Rb2SeCl4I2 (I4/mmm)

Rb2SeCl4I2 was modelled from Rb2SeCl4Br2 (I4/mmm) by replacing Br by I.

Method
Structure relaxed by r2SCAN in our DFT code. Also run on that structure: the hybrid HSE06 (our DFT code). Relaxed separately: PBEsol (our DFT code).

Computing times, on virtual CPUs of a shared Intel Xeon server
Method | k-points | One run
r2SCAN (our DFT code) | 5×5×5 | 2.2 min on 1 CPU
PBEsol (our DFT code) | 5×5×5 | 62 s on 1 CPU
r2SCAN+D4 (our DFT code) | 5×5×5 | 70 s on 1 CPU
HSE06 (our DFT code) | 3×3×3 | 74 s on 2 CPUs
One run is the wall time to compute the 9-atom cell from scratch, at fixed geometry with those k-points, plus any analysis of its bands, orbitals and charges, which differs between methods.

A machine-learned potential finds that this structure, once disturbed, distorts and gains at least 5 meV per atom. Spin-orbit coupling is left out of the properties listed below, though the crystal holds I. The formation energy's elemental references include the I2 molecule.

Structure
The crystal is tetragonal (I4/mmm). Its primitive cell in POSCAR format:
Rb2SeCl4I2
1.0
-3.8366 3.8366 5.1251
3.8366 -3.8366 5.1251
3.8366 3.8366 -5.1251
Cl Se I Rb
4 1 2 2
Direct
0.2236 0.2236 0.4471
0.7764 0.7764 0.5529
0.2236 0.7764 0
0.7764 0.2236 0
0 0 0
0.2737 0.2737 0
0.7263 0.7263 0
0.75 0.25 0.5
0.25 0.75 0.5

Se has 4 Cl at 2.43 and 2 I at 2.81 Å.

Stability
At 0 K, r2SCAN finds a vibration that is very soft or unstable.

Properties
Property | r2SCAN | HSE06 | PBEsol
Band gap (eV) | 1.70 | 2.08 | 1.30
Formation energy (eV/atom) | −1.178 | n/a | −1.099
Volume per atom (Å³) | 33.53 | n/a | 31.87
Mean static permittivity | 11.3 | n/a | 12.5
Harmonic-mean electron mass (m_e) | 0.374 | n/a | 0.280
Mean electronic permittivity | 4.22 | n/a | 5.15

In r2SCAN the gap is indirect; the valence edge is mainly I p and Cl p; the conduction edge is mainly Se p and I p. BLYP in the program VASP disagrees on the volume per atom, giving 38.87 Å³.